Orthorhombic Al4As3Sb from first principles

This crystal was built from Ga4As3Sb (Amm2; itself made from GaAs by substitution) by replacing Ga by Al.

Structure relaxed by PBEsol in the program VASP. Also run on that structure: the hybrid HSEsol (VASP). Relaxed separately: the machine-learned potential PET-MAD-S 1.6+D3(BJ).

Computing times, on virtual CPUs of a shared server
Method | k-points | One run
PBEsol (VASP) | 6×4×4 | not given
r2SCAN (GPAW) | 6×4×4 | 3.5 min on 2 CPUs
HSEsol (VASP) | 3×2×2 | not given
PET-MAD-S 1.6+D3(BJ) | n/a | under 1 s on 1 CPU
One run is the wall time to compute the 8-atom cell from scratch, at fixed geometry with those k-points, plus any analysis of its bands, orbitals and charges, which differs between methods.

The hardness isn't simulated, but is estimated as 0.151 times the shear modulus, by Teter's empirical rule. In tests on known covalent crystals, that was typically within 20% of the measured hardness, and at times 50% off. It leaves out the hardening of real samples by alloying, dopants and other defects.

{"space_group": "Amm2 (No. 38)", "abc_angstrom": [4.106, 8.214, 11.602], "angles": [90, 90, 90], "sites": [["Al", "2a", 0, 0, 0.9987], ["Al", "4e", 0.5, 0.2603, 0.2452], ["Al", "2a", 0, 0, 0.5111], ["As", "4d", 0, 0.2484, 0.1251], ["As", "2b", 0.5, 0, 0.8749], ["Sb", "2b", 0.5, 0, 0.3745]]}

At 0 K, PBEsol finds no imaginary vibration at the zone centre.

Property | PBEsol | HSEsol | PET-MAD-S 1.6+D3(BJ)
Band gap (eV) | 0.69 | 1.44 | n/a
Formation energy (eV/atom) | −0.323 | n/a | −0.471
Volume per atom (Å³) | 24.46 | n/a | 24.15
Bulk modulus (GPa) | 66 | n/a | 64
Vickers hardness estimate (GPa) | 5.4 | n/a | 5.4
Harmonic-mean electron mass (m_e) | 0.142 | n/a | n/a

In PBEsol the gap is direct; the valence edge is mainly Sb p and As p; the conduction edge is mainly As s and Al s.